Relaxed structures from a DFT study of Br on N's site in BN (P63/mmc)

They can include metastable forms and reference structures, such as a clean host or a free molecule. Learned potentials proposed many of the starting structures, and made any amorphous part.

A periodic cell (B48BrN47, charge +2), relaxed in r2SCAN+rVV10:
96
Lattice="3.7508 -6.4965 6.5286 -7.5016 0 6.5286 -5.001 -8.662 0" pbc="T T T"
B -3.75 -9.386 1.597
N -6.253 -7.94 1.577
N -3.75 -7.94 1.606
B -5.001 -7.218 1.574
B -2.498 -7.219 1.623
N -5.002 -5.773 1.59
N -2.498 -5.776 1.608
B -3.749 -5.053 1.578
B -1.247 -5.054 1.636
N -3.752 -3.61 1.576
N -1.248 -3.612 1.59
B -2.499 -2.889 1.564
B 0.002 -2.891 1.609
N -2.502 -1.445 1.56
N 0.001 -1.446 1.585
B -1.25 -0.724 1.56
B -7.539 -10.13 4.654
B -4.996 -10.141 4.74
N -8.764 -9.382 4.703
N -6.263 -9.421 4.662
B -8.817 -7.946 4.712
N -7.558 -7.202 4.672
B -7.545 -5.747 4.748
N -6.29 -5.007 4.715
N -3.723 -5.022 4.723
B -3.745 -3.563 4.69
N -5.004 -2.874 4.738
N -2.492 -2.889 4.686
N -4.995 -11.555 4.796
B -2.45 -10.152 4.795
N -3.726 -9.432 4.756
N -1.231 -9.391 4.839
B -6.493 -8.067 4.789
B -1.182 -7.955 4.831
N -2.444 -7.21 4.794
B -2.465 -5.756 4.79
B -5.011 -5.499 4.841
N -1.237 -5.051 4.831
B -1.243 -3.612 4.771
B -6.275 -3.545 4.76
B -5.015 -1.432 4.789
B -3.739 -12.282 4.872
N -2.488 -11.568 4.859
B -3.506 -8.08 4.886
N 0.025 -7.214 4.915
B 0.02 -5.774 4.907
N 1.257 -5.05 4.946
Br -5.019 -7.219 5.891
B -3.754 -13.713 8.097
N -3.753 -12.269 8.126
B -2.503 -11.547 8.129
B -1.249 -9.383 8.149
B -0.002 -7.218 8.111
N -0.004 -5.774 8.111
N -6.253 -12.27 8.156
B -7.501 -11.549 8.194
B -5.004 -11.548 8.167
N -10.001 -10.106 8.161
N -7.5 -10.104 8.226
N -2.503 -10.103 8.185
B -8.751 -9.385 8.203
N -8.748 -7.94 8.224
N -1.254 -7.939 8.169
B -1.252 -5.051 8.161
N -6.249 -3.613 8.212
N -3.751 -3.611 8.225
B -5 -2.888 8.2
N -5.002 -10.102 8.263
B -6.254 -9.388 8.339
B -3.748 -9.387 8.314
B -7.504 -7.22 8.342
B -2.495 -7.218 8.308
N -7.497 -5.777 8.274
N -2.503 -5.776 8.256
B -6.251 -5.049 8.339
B -3.747 -5.048 8.336
N -6.252 -7.943 8.481
N -3.746 -7.942 8.452
N -4.999 -5.772 8.477
B -4.998 -7.219 8.569
B -7.516 -14.437 11.438
N -6.274 -13.71 11.357
B -8.74 -12.284 11.445
B -6.266 -12.27 11.395
N -7.5 -11.549 11.439
N -5.014 -11.541 11.371
B -7.484 -10.112 11.434
B -5.005 -10.093 11.43
N -3.762 -9.363 11.408
N -2.499 -7.213 11.431
N -8.752 -13.716 11.495
N -6.245 -9.381 11.476
B -6.232 -7.941 11.492
B -3.75 -7.923 11.469
N -4.995 -7.212 11.521
B -4.997 -5.773 11.508

A periodic cell (B48BrN47), relaxed in r2SCAN+rVV10:
96
Lattice="3.7508 -6.4965 6.5286 -7.5016 0 6.5286 -5.001 -8.662 0" pbc="T T T"
B -3.748 -9.383 1.535
N -6.258 -7.938 1.469
N -3.747 -7.938 1.496
B -5.002 -7.215 1.483
N -5.004 -5.767 1.47
N -2.494 -5.776 1.54
B -3.749 -5.051 1.505
N -3.754 -3.606 1.531
B -2.499 -2.888 1.533
N -2.506 -1.443 1.52
N 0.002 -1.447 1.516
B -1.252 -0.721 1.494
B -2.493 -7.22 1.571
B -1.241 -5.059 1.629
N -1.247 -3.615 1.568
B 0.005 -2.891 1.591
B -6.215 -7.874 4.414
B -5.037 -5.827 4.411
N -6.226 -9.351 4.468
N -7.496 -7.193 4.543
N -3.766 -5.084 4.504
B -7.487 -10.086 4.617
B -5.005 -10.107 4.606
N -3.758 -9.383 4.613
N -6.264 -5.062 4.572
B -3.757 -3.623 4.641
N -8.738 -9.377 4.727
B -8.735 -7.932 4.722
B -3.74 -7.945 4.687
N -2.504 -7.206 4.66
B -7.521 -5.759 4.653
B -2.503 -5.766 4.652
B -1.253 -3.607 4.736
N -2.498 -2.884 4.66
N -5.005 -11.544 4.755
B -2.503 -10.1 4.769
B -1.256 -7.936 4.822
N -1.257 -5.049 4.797
B -6.244 -3.621 4.772
N -4.995 -2.893 4.754
B -4.987 -1.444 4.836
B -3.757 -12.266 4.875
N -2.505 -11.543 4.863
N -1.255 -9.379 4.857
B -0.008 -5.769 4.925
N -0.011 -7.214 4.957
N 1.244 -5.046 4.984
Br -4.951 -7.297 6.261
B -3.758 -13.709 8.045
N -3.758 -12.261 8.079
B -2.505 -11.54 8.08
N -9.999 -10.108 8.134
B -0.008 -7.217 8.116
N -0.01 -5.772 8.103
N -6.255 -12.27 8.208
B -5.005 -11.54 8.202
N -2.508 -10.097 8.203
B -8.75 -9.384 8.221
B -1.253 -9.381 8.162
N -8.744 -7.94 8.232
N -1.258 -7.938 8.231
B -1.259 -5.055 8.214
N -6.249 -3.616 8.244
B -5 -2.889 8.226
B -7.503 -11.548 8.258
N -7.499 -10.103 8.301
N -7.495 -5.779 8.345
N -3.752 -3.613 8.3
N -5.001 -10.099 8.377
B -3.744 -9.38 8.442
B -7.5 -7.225 8.437
N -2.507 -5.778 8.384
B -6.246 -5.051 8.439
B -6.256 -9.382 8.472
B -2.499 -7.225 8.455
B -3.756 -5.051 8.469
N -3.728 -7.953 8.706
N -6.268 -7.949 8.696
B -4.997 -7.221 8.739
N -5.003 -5.759 8.686
N -6.235 -13.711 11.4
B -6.252 -12.267 11.425
N -5.006 -11.543 11.384
B -7.487 -14.436 11.49
N -8.745 -13.714 11.527
B -8.754 -12.269 11.469
N -7.504 -11.546 11.467
B -7.504 -10.102 11.471
B -5.001 -10.104 11.478
N -6.253 -9.381 11.535
N -3.74 -9.397 11.478
B -6.255 -7.936 11.543
B -3.738 -7.948 11.531
N -2.485 -7.221 11.5
B -5 -5.771 11.549
N -4.995 -7.219 11.579

A periodic cell (B48BrN47, charge -2), relaxed in r2SCAN+rVV10:
96
Lattice="3.7508 -6.4965 6.5286 -7.5016 0 6.5286 -5.001 -8.662 0" pbc="T T T"
B -3.734 -9.372 1.512
N -6.25 -7.932 1.466
N -3.731 -7.927 1.477
B -4.991 -7.21 1.525
N -2.495 -1.438 1.513
N 0.014 -1.436 1.496
B -1.24 -0.714 1.487
B -2.478 -7.211 1.584
N -4.993 -5.764 1.563
N -2.484 -5.766 1.595
B -3.739 -5.047 1.598
N -3.74 -3.601 1.612
N -1.234 -3.605 1.609
B -2.486 -2.881 1.573
B 0.024 -2.884 1.602
B -1.23 -5.052 1.689
B -3.964 -7.999 4.341
N -6.215 -9.432 4.439
B -6.001 -7.961 4.396
B -5.004 -10.194 4.512
N -3.773 -9.464 4.451
N -2.624 -7.246 4.512
B -7.47 -10.104 4.601
N -7.339 -7.176 4.585
N -2.493 -2.889 4.645
N -5.006 -11.617 4.699
B -2.527 -10.141 4.67
N -8.706 -9.357 4.699
B -1.356 -7.954 4.726
B -8.63 -7.901 4.688
B -2.564 -5.8 4.701
N -1.28 -5.093 4.729
B -1.268 -3.652 4.701
B -3.755 -12.318 4.806
N -2.504 -11.586 4.797
N -1.283 -9.406 4.764
B -0.034 -5.805 4.847
B -3.739 -3.601 4.82
N -0.068 -7.247 4.897
N 1.235 -5.091 4.915
N -3.745 -5.029 4.885
B -4.966 -1.413 4.869
B -7.364 -5.761 4.99
N -4.98 -2.852 4.974
B -6.233 -3.59 5.14
N -6.196 -4.999 5.41
B -4.761 -5.361 5.952
Br -4.977 -7.513 6.271
B -3.957 -5.109 7.68
N -2.553 -5.81 7.899
B -3.759 -13.708 8.032
N -6.257 -12.272 8.019
N -0.016 -5.771 8.016
B -1.307 -5.072 7.958
N -3.766 -3.598 7.987
N -3.75 -12.261 8.098
B -7.527 -11.564 8.077
N -9.989 -10.087 8.089
B -0.003 -7.213 8.074
B -4.981 -2.88 8.112
B -5.01 -11.547 8.173
B -2.495 -11.542 8.17
N -7.49 -10.106 8.247
B -8.734 -9.379 8.178
B -1.242 -9.374 8.234
N -8.729 -7.932 8.219
N -1.248 -7.934 8.215
N -6.24 -3.604 8.237
N -2.492 -10.102 8.307
B -2.515 -7.198 8.277
N -4.995 -10.108 8.42
N -7.499 -5.774 8.414
B -6.235 -5.055 8.447
B -6.255 -9.385 8.486
B -3.735 -9.373 8.502
B -7.488 -7.224 8.473
N -5.01 -5.765 8.639
N -3.713 -7.939 8.696
B -4.997 -7.193 8.729
N -6.271 -7.958 8.754
N -6.179 -13.707 11.348
B -7.456 -14.426 11.416
B -8.74 -12.29 11.388
B -6.198 -12.266 11.405
N -7.482 -11.56 11.406
B -7.518 -10.115 11.415
N -8.73 -13.727 11.459
N -4.937 -11.554 11.488
B -4.985 -10.112 11.546
N -6.262 -9.401 11.523
B -6.292 -7.955 11.494
B -3.746 -7.931 11.508
N -5.02 -7.23 11.528
N -2.48 -7.204 11.464
B -4.997 -5.789 11.46
N -3.743 -9.37 11.561

A periodic cell (B48BrN47, charge -1, atomic moments summing to 0.6 μB), relaxed in r2SCAN+rVV10:
96
Lattice="3.7508 -6.4965 6.5286 -7.5016 0 6.5286 -5.001 -8.662 0" pbc="T T T"
B -3.749 -9.382 1.524
N -6.259 -7.939 1.468
N -3.744 -7.94 1.47
B -5.001 -7.217 1.491
N -5.004 -5.768 1.468
N -2.494 -5.776 1.532
B -3.75 -5.052 1.512
N -3.756 -3.605 1.534
B -2.502 -2.888 1.539
N -2.509 -1.443 1.525
N 0.001 -1.449 1.512
B -1.253 -0.721 1.504
B -2.493 -7.221 1.553
B -1.241 -5.061 1.621
N -1.248 -3.615 1.569
B 0.004 -2.893 1.588
N -6.207 -9.28 4.413
B -6.185 -7.694 4.378
B -5.175 -5.94 4.386
N -3.81 -5.137 4.444
B -3.659 -7.988 4.489
B -7.458 -10.056 4.584
B -4.989 -10.068 4.553
N -3.697 -9.435 4.574
N -7.539 -7.166 4.596
N -2.427 -7.231 4.613
B -2.518 -5.796 4.592
N -6.31 -5.038 4.628
B -3.771 -3.665 4.604
N -2.504 -2.882 4.621
N -5.006 -11.526 4.728
N -8.73 -9.369 4.735
B -7.558 -5.738 4.725
B -1.255 -3.596 4.702
B -2.477 -10.126 4.789
B -8.744 -7.921 4.764
B -1.218 -7.937 4.841
N -1.27 -5.043 4.765
B -6.257 -3.62 4.813
N -4.999 -2.902 4.761
B -4.968 -1.454 4.846
B -3.762 -12.258 4.867
N -2.493 -11.564 4.882
N -1.23 -9.387 4.893
B -0.018 -5.762 4.918
N 0.017 -7.206 4.979
N 1.237 -5.041 4.983
Br -4.895 -7.289 6.23
B -3.757 -13.71 8.058
N -3.758 -12.262 8.093
B -2.504 -11.542 8.091
N -9.998 -10.107 8.118
B -0.01 -7.217 8.124
N -0.01 -5.772 8.115
N -6.253 -12.27 8.223
B -5.002 -11.539 8.22
N -2.509 -10.098 8.211
B -8.748 -9.385 8.205
B -1.256 -9.381 8.17
N -8.742 -7.942 8.202
N -1.26 -7.938 8.24
B -1.26 -5.056 8.229
N -6.248 -3.615 8.232
B -5 -2.887 8.218
B -7.502 -11.549 8.261
N -7.498 -10.105 8.294
N -7.494 -5.781 8.324
N -3.752 -3.612 8.297
N -5 -10.099 8.395
B -7.499 -7.227 8.416
N -2.507 -5.778 8.4
B -6.246 -5.053 8.426
B -6.255 -9.38 8.474
B -3.743 -9.378 8.458
B -2.502 -7.227 8.47
B -3.757 -5.051 8.476
N -3.729 -7.953 8.732
N -6.273 -7.95 8.692
B -5.002 -7.218 8.703
N -5.005 -5.752 8.691
B -7.49 -14.445 11.521
N -8.744 -13.72 11.546
N -6.251 -13.711 11.453
B -8.752 -12.28 11.496
B -6.263 -12.268 11.485
N -7.507 -11.549 11.508
N -5.033 -11.525 11.468
B -7.495 -10.103 11.512
B -5.003 -10.09 11.538
N -3.744 -9.38 11.531
N -2.472 -7.227 11.52
N -6.249 -9.372 11.576
B -6.241 -7.927 11.569
B -3.733 -7.938 11.556
N -4.988 -7.21 11.598
B -5.005 -5.764 11.559

A periodic cell (B48BrN47, charge +1, atomic moments summing to 0.5 μB), relaxed in r2SCAN+rVV10:
96
Lattice="3.7508 -6.4965 6.5286 -7.5016 0 6.5286 -5.001 -8.662 0" pbc="T T T"
N -6.255 -7.94 1.511
N -3.749 -7.94 1.545
B -5.002 -7.216 1.519
N -5.003 -5.77 1.516
B -3.749 -5.052 1.532
N -3.753 -3.608 1.549
B -2.5 -2.889 1.546
N -2.504 -1.445 1.537
N 0.001 -1.447 1.548
B -1.251 -0.723 1.521
B -3.748 -9.385 1.563
B -2.497 -7.22 1.591
N -2.496 -5.776 1.568
B -1.245 -5.056 1.627
N -1.247 -3.613 1.577
B 0.004 -2.891 1.6
N -6.247 -9.392 4.566
B -6.358 -7.975 4.557
N -7.535 -7.196 4.601
B -5.022 -5.659 4.586
N -6.284 -5.029 4.632
N -3.74 -5.048 4.6
B -7.516 -10.109 4.659
B -5.002 -10.123 4.679
N -8.754 -9.379 4.741
N -3.736 -9.416 4.696
B -8.78 -7.938 4.734
N -2.465 -7.209 4.725
B -7.535 -5.753 4.691
B -2.484 -5.76 4.714
B -3.753 -3.591 4.68
N -2.498 -2.885 4.698
N -5 -11.549 4.784
B -2.468 -10.133 4.784
N -1.238 -9.387 4.846
B -3.594 -8.031 4.825
B -1.21 -7.949 4.821
N -1.248 -5.047 4.814
B -6.264 -3.582 4.774
B -1.249 -3.606 4.764
N -5.003 -2.882 4.764
B -5.004 -1.438 4.833
B -3.75 -12.275 4.877
N -2.497 -11.56 4.864
N 0.01 -7.21 4.931
B 0.005 -5.768 4.914
N 1.251 -5.05 4.965
Br -4.998 -7.22 6.066
B -3.755 -13.712 8.065
N -3.755 -12.266 8.096
B -2.504 -11.544 8.095
B -0.004 -7.218 8.113
N -0.006 -5.774 8.106
N -6.253 -12.271 8.185
B -7.502 -11.55 8.23
B -5.003 -11.545 8.182
N -9.999 -10.108 8.15
N -2.505 -10.101 8.188
B -8.749 -9.385 8.211
B -1.252 -9.382 8.152
N -8.747 -7.94 8.224
N -1.256 -7.939 8.2
B -1.254 -5.053 8.191
N -6.248 -3.614 8.23
B -4.999 -2.889 8.216
N -7.499 -10.104 8.264
N -5.001 -10.101 8.314
N -7.496 -5.779 8.304
N -2.504 -5.777 8.323
N -3.751 -3.613 8.269
B -6.254 -9.385 8.399
B -3.747 -9.384 8.37
B -7.503 -7.222 8.382
B -2.497 -7.221 8.379
B -3.751 -5.05 8.406
B -6.249 -5.05 8.387
N -6.258 -7.944 8.578
N -3.74 -7.946 8.569
N -5.002 -5.767 8.581
B -4.998 -7.219 8.659
N -6.258 -13.711 11.395
B -6.257 -12.269 11.418
N -5.011 -11.541 11.379
N -3.754 -9.376 11.448
B -7.504 -14.437 11.475
N -8.75 -13.714 11.515
B -8.746 -12.276 11.461
N -7.501 -11.55 11.46
B -7.49 -10.11 11.455
B -5.003 -10.099 11.456
N -6.248 -9.38 11.506
B -6.244 -7.939 11.517
B -3.748 -7.933 11.507
N -2.495 -7.217 11.477
B -4.998 -5.772 11.53
N -4.998 -7.215 11.551

A periodic cell (B48BrN47, charge -1, atomic moments summing to 0.5 μB), relaxed in r2SCAN+rVV10:
96
Lattice="3.7508 -6.4965 6.5286 -7.5016 0 6.5286 -5.001 -8.662 0" pbc="T T T"
N -6.234 -7.927 1.447
N -3.72 -7.93 1.525
B -4.979 -7.207 1.506
N -4.983 -5.759 1.508
B -2.481 -2.88 1.54
N -2.488 -1.436 1.488
N 0.025 -1.437 1.498
B -1.232 -0.711 1.484
B -3.725 -9.374 1.552
N -2.474 -5.767 1.621
B -3.729 -5.044 1.559
N -3.735 -3.599 1.557
N -1.226 -3.605 1.601
B 0.026 -2.88 1.599
B -2.47 -7.211 1.657
B -1.221 -5.049 1.715
N -6.284 -9.441 4.264
N -7.599 -7.232 4.311
B -7.512 -10.136 4.508
B -5.003 -10.048 4.538
B -6.375 -8.002 4.459
N -8.769 -9.411 4.622
N -3.794 -9.237 4.634
B -8.799 -7.959 4.566
B -3.811 -7.681 4.635
B -4.814 -6.004 4.603
B -7.483 -5.826 4.601
N -4.972 -11.497 4.746
N -6.165 -5.2 4.665
N -3.684 -5.069 4.659
B -3.727 -3.642 4.72
N -2.487 -2.901 4.689
B -2.54 -10.002 4.812
N -2.446 -7.16 4.764
B -2.419 -5.73 4.781
B -6.203 -3.73 4.817
B -1.212 -3.572 4.778
N -4.986 -2.938 4.796
B -4.997 -1.484 4.806
B -3.735 -12.229 4.886
N -2.503 -11.48 4.879
N -1.249 -9.344 4.929
B -1.228 -7.901 4.927
N -1.188 -5.007 4.907
B 0.042 -5.748 5.005
N 1.285 -5.022 5.007
N 0.032 -7.195 5.063
Br -5.805 -7.713 6.363
B -3.737 -13.698 8.032
N 0.007 -5.762 8.043
N -3.739 -12.248 8.073
B -2.485 -11.532 8.101
B -1.237 -9.372 8.147
B 0.009 -7.207 8.057
N -6.234 -12.255 8.214
B -4.983 -11.525 8.237
N -9.973 -10.094 8.167
N -2.49 -10.088 8.205
N -1.244 -7.928 8.16
B -1.239 -5.04 8.16
N -6.228 -3.606 8.24
B -4.98 -2.877 8.226
B -7.481 -11.534 8.293
B -8.726 -9.371 8.322
B -2.491 -7.212 8.342
N -2.487 -5.766 8.287
N -3.732 -3.6 8.277
N -7.478 -10.092 8.419
B -3.731 -9.371 8.431
N -8.724 -7.928 8.367
B -3.737 -5.046 8.387
N -4.984 -10.094 8.467
N -7.483 -5.766 8.472
B -6.23 -5.042 8.453
B -6.235 -9.367 8.621
N -3.721 -7.932 8.595
B -7.479 -7.215 8.605
N -4.979 -5.755 8.607
B -4.983 -7.21 8.734
N -6.248 -7.938 8.932
N -6.272 -13.726 11.328
B -6.243 -12.28 11.39
N -4.977 -11.578 11.361
B -7.508 -14.445 11.457
N -8.746 -13.694 11.518
B -8.755 -12.234 11.47
N -7.491 -11.536 11.472
B -7.5 -10.089 11.517
B -4.978 -10.14 11.495
N -3.708 -9.451 11.486
B -3.718 -7.986 11.535
N -2.484 -7.24 11.475
N -6.23 -9.395 11.589
B -6.226 -7.942 11.592
N -4.965 -7.231 11.601
B -4.978 -5.771 11.564

A periodic cell (B48BrN47, charge -1, atomic moments summing to 0.6 μB), relaxed in r2SCAN+rVV10:
96
Lattice="3.7508 -6.4965 6.5286 -7.5016 0 6.5286 -5.001 -8.662 0" pbc="T T T"
B -5 -7.222 1.087
N -3.733 -7.949 1.186
B -1.255 -0.715 1.225
B -3.755 -5.057 1.4
N -0.003 -1.44 1.364
B -2.508 -7.228 1.46
N -2.506 -5.781 1.506
N -3.75 -3.613 1.526
B -2.5 -2.886 1.523
B -1.258 -5.054 1.627
N -1.251 -3.606 1.584
B -0.001 -2.877 1.554
Br -5.498 -7.489 3.512
B 0.017 -5.767 4.839
N 1.256 -5.04 4.764
B -3.763 -12.246 4.866
N -2.532 -11.495 4.868
N 0.014 -7.216 4.857
N -1.213 -5.031 4.926
B -5.03 -1.507 4.946
N -5 -11.514 4.998
B -2.566 -10.023 5.014
N -1.269 -9.368 4.952
B -1.244 -7.926 4.983
B -1.239 -3.593 4.99
N -5.019 -2.958 5.017
N -8.801 -9.432 5.063
B -8.827 -7.981 5.102
N -2.455 -7.18 5.144
B -2.443 -5.75 5.081
B -6.233 -3.75 5.061
B -3.758 -3.66 5.072
N -2.516 -2.925 5.059
B -7.548 -10.156 5.17
B -5.028 -10.068 5.209
N -3.813 -9.263 5.226
B -7.513 -5.842 5.218
N -3.708 -5.084 5.173
B -6.389 -8.015 5.293
B -3.816 -7.701 5.302
B -4.834 -6.018 5.322
N -6.199 -5.209 5.257
N -6.322 -9.457 5.372
N -7.626 -7.266 5.36
N -2.52 -14.447 7.47
N -1.245 -12.258 7.699
B -3.747 -13.723 7.775
N -3.746 -12.279 7.923
B -2.492 -11.552 7.906
B -11.249 -9.382 7.906
N 1.254 -7.938 7.95
B 0.004 -7.218 8.027
N 0.006 -5.774 7.982
B -4.988 -11.559 8.139
N -10.01 -10.104 8.128
N -2.495 -10.118 8.116
B -1.248 -9.388 8.11
B -1.242 -5.058 8.144
N -6.245 -12.276 8.194
B -8.757 -9.385 8.215
B -3.745 -9.394 8.218
N -8.768 -7.943 8.205
N -1.242 -7.943 8.159
B -2.496 -7.224 8.224
N -2.494 -5.778 8.234
N -6.259 -3.608 8.201
B -5.008 -2.885 8.202
B -7.502 -11.555 8.256
N -7.506 -10.112 8.293
N -4.996 -10.119 8.263
B -6.251 -9.39 8.293
N -6.258 -7.946 8.331
N -3.745 -7.949 8.284
B -7.51 -7.224 8.267
B -5.003 -7.226 8.284
N -7.513 -5.776 8.262
N -5.004 -5.777 8.296
B -6.258 -5.056 8.256
B -3.752 -5.058 8.262
N -3.756 -3.611 8.258
B -7.538 -14.466 11.326
N -8.774 -13.711 11.266
B -8.783 -12.25 11.332
B -6.251 -7.962 11.347
N -4.997 -7.253 11.291
B -5.008 -5.792 11.281
N -6.3 -13.744 11.416
B -6.268 -12.297 11.43
N -7.517 -11.554 11.357
B -7.524 -10.109 11.404
N -6.256 -9.408 11.391
B -3.752 -8.007 11.355
N -2.519 -7.263 11.351
N -5.008 -11.591 11.539
B -5.005 -10.153 11.456
N -3.736 -9.466 11.461

A periodic cell (B48BrN47, charge -2), relaxed in r2SCAN+rVV10:
96
Lattice="3.7508 -6.4965 6.5286 -7.5016 0 6.5286 -5.001 -8.662 0" pbc="T T T"
N -3.754 -7.957 1.139
B -5.008 -7.211 1.133
B -3.763 -5.049 1.132
N -2.501 -5.775 1.19
B -1.26 -5.066 1.454
N -1.256 -3.619 1.513
B -2.503 -2.899 1.503
N -0.004 -1.444 1.494
B -1.25 -0.721 1.478
B 0.001 -2.895 1.566
N -2.496 -1.453 1.58
Br -4.226 -6.2 3.552
B -3.735 -12.238 4.802
N -2.504 -11.494 4.774
B -8.844 -8.02 4.834
N 1.276 -5.04 4.777
N -4.97 -11.488 4.878
B -7.503 -10.127 4.906
N -8.79 -9.465 4.884
N -6.272 -9.357 4.888
B -6.363 -7.904 4.942
N -7.644 -7.288 4.922
B 0.035 -5.761 4.918
B -4.987 -10.018 4.967
B -2.518 -10.03 4.96
N -1.239 -9.352 4.97
N 0.039 -7.21 4.968
B -7.541 -5.851 5.032
B -1.204 -3.58 4.984
N -7.451 -3.01 4.976
N -2.469 -2.898 5.017
B -5.009 -1.573 4.963
N -3.754 -9.254 5.146
N -1.186 -5.026 5.064
B -1.218 -7.907 5.164
B -5.204 -6.747 5.216
B -6.188 -3.84 5.187
N -4.964 -3.017 5.222
N -6.249 -5.302 5.322
B -3.724 -7.761 5.505
B -3.653 -3.647 5.463
N -2.381 -7.173 5.573
B -2.369 -5.698 5.601
N -3.435 -4.898 6.142
N -1.276 -12.254 7.459
B -3.719 -5.04 7.715
B -2.498 -11.553 7.818
B -10.009 -7.225 7.788
N -2.499 -14.437 7.873
N -0.002 -10.116 7.906
B -11.257 -9.376 7.949
B -3.748 -13.72 8.023
N -3.749 -12.274 7.983
N -2.499 -10.12 8.04
N -8.771 -7.934 8.033
B -5.007 -11.559 8.14
N -10.018 -10.09 8.141
B -8.765 -9.376 8.145
B -1.246 -9.398 8.087
B -7.513 -7.219 8.13
N -7.521 -5.781 8.142
N -5.006 -5.782 8.107
B -6.241 -5.072 8.13
N -6.255 -12.276 8.214
B -7.523 -11.55 8.244
N -7.512 -10.094 8.247
N -5.004 -10.113 8.19
B -6.258 -9.381 8.226
B -3.749 -9.389 8.18
N -6.263 -7.941 8.215
B -5.002 -7.202 8.184
B 0.004 -7.23 8.213
N 0.017 -5.783 8.212
N -6.26 -3.613 8.157
N -3.763 -3.584 8.227
B -5 -2.886 8.193
N -3.747 -7.953 8.257
N -1.234 -7.969 8.292
B -2.489 -7.219 8.282
N -2.483 -5.796 8.268
B -1.256 -5.071 8.25
N -8.763 -13.732 11.233
B -8.767 -12.266 11.246
B -7.536 -14.5 11.264
N -6.311 -13.762 11.278
B -6.276 -12.308 11.287
N -7.512 -11.551 11.254
N -4.973 -7.267 11.34
B -4.991 -5.802 11.27
N -5.025 -11.598 11.391
B -4.984 -10.163 11.419
B -7.503 -10.104 11.36
N -6.233 -9.407 11.383
B -6.231 -7.96 11.396
B -3.727 -8.043 11.399
N -2.497 -7.305 11.365
